Relaxed structures: Pt3S2Se4

Sheets with different numbers of (001) layers were taken from layered Pt3S2Se4, stacked as in the bulk. Indices refer to the conventional cell of the ordered crystal (C2/m). On the hexagonal axes of the simpler crystal in which S and Se aren't told apart, (001) is of the type {0001}. Each sheet stands free in vacuum, and its atoms and in-plane lattice relaxed.

Pt3S2Se4 (C2/m), relaxed in PBE+D3(BJ) (VASP):
{"group": "C2/m", "cell": {"a": 19.251, "b": 3.709, "c": 4.79, "beta": 90.08}, "sites": [["Pt", "2b", 0, 0.5, 0], ["Pt", "4i", 0.1705, 0, 0.995], ["S", "4i", 0.2228, 0.5, 0.7468], ["Se", "4i", 0.0573, 0, 0.7302], ["Se", "4i", 0.1136, 0.5, 0.264]]}

A sheet of Pt3S2Se4 (C2/m), 1 layer, relaxed in PBE+D3(BJ) (VASP):
9
Lattice="9.6547 0.0039 0 -0.6897 3.5797 0 0 0 15.587" pbc="T T F"
Se 1.756 2.195 6.471
Se 7.898 3.378 6.452
S 5.168 0.996 6.56
Pt 3.161 0.609 7.806
Pt -0.345 1.79 7.793
Pt 5.804 2.975 7.781
S 3.797 2.588 9.027
Se 1.067 0.206 9.135
Se 7.209 1.389 9.116

A sheet of Pt3S2Se4 (C2/m), 2 layers, relaxed in PBE+D3(BJ) (VASP):
18
Lattice="9.7175 0.003 0 -0.6946 3.6049 0 0 0 20.3804" pbc="T T F"
Se 1.773 2.211 6.413
Se 7.938 3.399 6.38
S 5.191 1 6.493
Pt 3.182 0.613 7.748
Pt 9.361 1.804 7.717
Pt 5.832 2.993 7.711
S 3.822 2.606 8.943
Se 1.063 0.205 9.022
Se 7.247 1.396 9.007
S 5.207 1.003 11.437
Se 1.782 2.213 11.374
Se 7.965 3.404 11.358
Pt 5.847 2.996 12.632
Pt 3.197 0.616 12.67
Pt -0.332 1.805 12.663
S 3.837 2.609 13.887
Se 1.091 0.21 14
Se 7.256 1.398 13.967
